Computed properties of TaNbAu6Zn4 (P4/mmm)

TaNbAu6Zn4 was derived from NbPd3Zn2 (P4/mmm) by replacing Pd by Au, then making a 1 + 1 superlattice of Nb and Ta (001) planes.

How was it computed?
We optimised the atoms and lattice with plane-wave r2SCAN in VASP, keeping the symmetry. For comparison we relaxed it with PBEsol (VASP) and the machine-learned potential MACE-MPA-0.

Computing times, on virtual CPUs of a shared Intel Xeon server
Method | k-points | One run
r2SCAN (VASP) | 11×11×2 | not given
r2SCAN (GPAW) | 11×11×2 | 6.6 min on 8 CPUs
PBEsol (VASP) | 11×11×2 | not given
v2-sregTM (VASP) | 11×11×2 | not given
MACE-MPA-0 | n/a | under 1 s on 1 CPU
One run is the wall time to compute the 12-atom cell from scratch, at fixed geometry with those k-points, plus any analysis of its bands, orbitals and charges, which differs between methods.

The density of states is a broadened average over interpolated bands, and can be 20% or more from the value at the Fermi level itself.

Where are the atoms?
data_TaNbAu6Zn4
_symmetry_space_group_name_H-M 'P4/mmm'
_symmetry_Int_Tables_number 123
_cell_length_a 2.959
_cell_length_b 2.959
_cell_length_c 22.298
_cell_angle_alpha 90
_cell_angle_beta 90
_cell_angle_gamma 90
loop_
_atom_site_label
_atom_site_fract_x
_atom_site_fract_y
_atom_site_fract_z
Zn1 0 0 0.1691
Zn2 0 0 0.3307
Ta1 0 0 0
Nb1 0 0 0.5
Au1 0.5 0.5 0.2499
Au2 0.5 0.5 0.0885
Au3 0.5 0.5 0.4107

What does the calculation predict?
Formation energy (eV/atom): r2SCAN gives −0.186, PBEsol gives −0.198, MACE-MPA-0 gives −0.166
Volume per atom (Å³): r2SCAN gives 16.26, PBEsol gives 15.91, MACE-MPA-0 gives 16.55
Bulk modulus (GPa): MACE-MPA-0 gives 133
Density of states within 0.4 eV of E_F (states/eV per atom): r2SCAN gives 0.39, PBEsol gives 0.41

It has no band gap in r2SCAN.

What is known of its stability?
At 0 K, MACE-MPA-0 finds no imaginary vibration in a supercell of 48 atoms.